Computed properties of Fe5Co4Mn (P4/mmm)

This crystal was built from Fe5Co4Pt (P4/mmm; itself made from CoFe by substitution) by replacing Pt by Mn.

How was it computed?
PBEsol: plane-wave DFT (VASP), gave the structure
MACE-MPA-0: machine-learned potential, relaxed for itself
LDA: all-electron DFT (FLEUR), at the PBEsol geometry

Computing times, on virtual CPUs of a shared server
Method | k-points | One run
PBEsol (VASP) | 12×12×2 | not given
LDA (FLEUR) | 12×12×2 | 20 min on 6 CPUs
MACE-MPA-0 | n/a | under 1 s on 1 CPU
One run is the wall time to compute the 10-atom cell from scratch, at fixed geometry with those k-points, plus any analysis of its bands, orbitals and charges, which differs between methods.

The formation energy's elemental references include antiferromagnetic fcc Mn. The spins were started parallel, and another order may lie lower.

Where are the atoms?
data_Fe5Co4Mn
_symmetry_space_group_name_H-M 'P4/mmm'
_symmetry_Int_Tables_number 123
_cell_length_a 2.793
_cell_length_b 2.793
_cell_length_c 13.989
_cell_angle_alpha 90
_cell_angle_beta 90
_cell_angle_gamma 90
loop_
_atom_site_label
_atom_site_fract_x
_atom_site_fract_y
_atom_site_fract_z
Fe1 0 0 0.0989
Fe2 0 0 0.2995
Fe3 0 0 0.5
Co1 0.5 0.5 0.2
Co2 0.5 0.5 0.3997
Mn1 0.5 0.5 0

What does the calculation predict?
Property | Method and value
Formation energy (eV/atom) | PBEsol gives 0.011, MACE-MPA-0 gives −0.015
Spin moment per atom (μB) | PBEsol gives 2.08, LDA gives 1.98
Volume per atom (Å³) | PBEsol gives 10.91, MACE-MPA-0 gives 11.60
Bulk modulus (GPa) | MACE-MPA-0 gives 179

It has no band gap in PBEsol, and the states at the Fermi level are mainly Fe d and Co d.

What is known of its stability?
At 0 K, MACE-MPA-0 finds no imaginary vibration in a supercell of 40 atoms.